Tetragonal MgFeNi2C from first principles

The starting structure is a calculated one from the Alexandria database (agm001615740).

Our DFT code relaxed the cell in PBEsol, with our DFT code's soft PAW datasets, plane waves to 420 eV, Gaussian smearing of 0.1 eV. A copy was also relaxed with the machine-learned potential MACE-MPA-0, r2SCAN (our DFT code) and OFR2 (VASP).

Computing times, on virtual CPUs of a shared Intel Xeon server
Method | k-points | One run
PBEsol (our DFT code) | 10×10×10 | 70 s on 1 CPU
r2SCAN (our DFT code) | 10×10×10 | 58 s on 1 CPU
OFR2 (VASP) | 10×10×10 | not given
MS-PBEl (VASP) | 10×10×10 | not given
MACE-MPA-0 | n/a | under 1 s on 1 CPU
PBEsol+DMFT (w2dynamics) | 14×14×14 | not given
One run is the wall time to compute the 5-atom cell from scratch, at fixed geometry with those k-points, plus any analysis of its bands, orbitals and charges, which differs between methods. DMFT's k-points and times are for primitive cells, which can have fewer atoms, and one run covers its bands and all the iterations of its loop.

The formation energy's elemental references include diamond-cubic C. OFR2 is an orbital-free form of r2SCAN, made for metals, which takes the density's Laplacian in place of the kinetic energy density. The density of states is a broadened average over interpolated bands, and can be 20% or more from the value at the Fermi level itself. Bulk MgFeNi2C was computed with parallel spins. At its relaxed geometry under PBEsol, one antiparallel start ends within 15 meV per magnetic atom, so the true order is left open.

The crystal is tetragonal, P4/mmm (No. 123), with a = 3.783 Å, c = 3.703 Å. Its sites are C 1d (1/2, 1/2, 1/2); Mg 1a (0, 0, 0); Fe 1c (1/2, 1/2, 0); Ni 2e (0, 1/2, 1/2).

At 0 K, PBEsol finds no imaginary vibration at the zone centre.

Property | PBEsol | MACE-MPA-0 | r2SCAN | OFR2
Formation energy (eV/atom) | −0.129 | −0.092 | n/a | n/a
Spin moment per atom (μB) | 0.02 | n/a | 0.39 | 0.34
Volume per atom (Å³) | 10.60 | 11.15 | n/a | n/a
Bulk modulus (GPa) | 197 | 149 | n/a | n/a
Density of states at E_F (states/eV per atom) | 0.51 | n/a | 0.57 | 0.72
Shear modulus (GPa) | 102 | 72 | n/a | n/a

It has no band gap in PBEsol, and the states at the Fermi level are mainly Fe d and Ni d. The hybrid HISS in our DFT code has no result, as its electronic state failed the program's own checks. The hybrid HSE06 in our DFT code has no result, as its electronic state failed the program's own checks. Dynamical mean-field theory (PBEsol+DMFT in w2dynamics; U = 6.6 eV and J = 0.82 eV on Fe d; U = 8.5 eV and J = 0.93 eV on Ni d) describes the paramagnet at 600 K. Such results depend on U and J. The paramagnet is a Fermi liquid. It has a mass enhancement of 1.9 and unscreened d moments of up to 0.8 μB.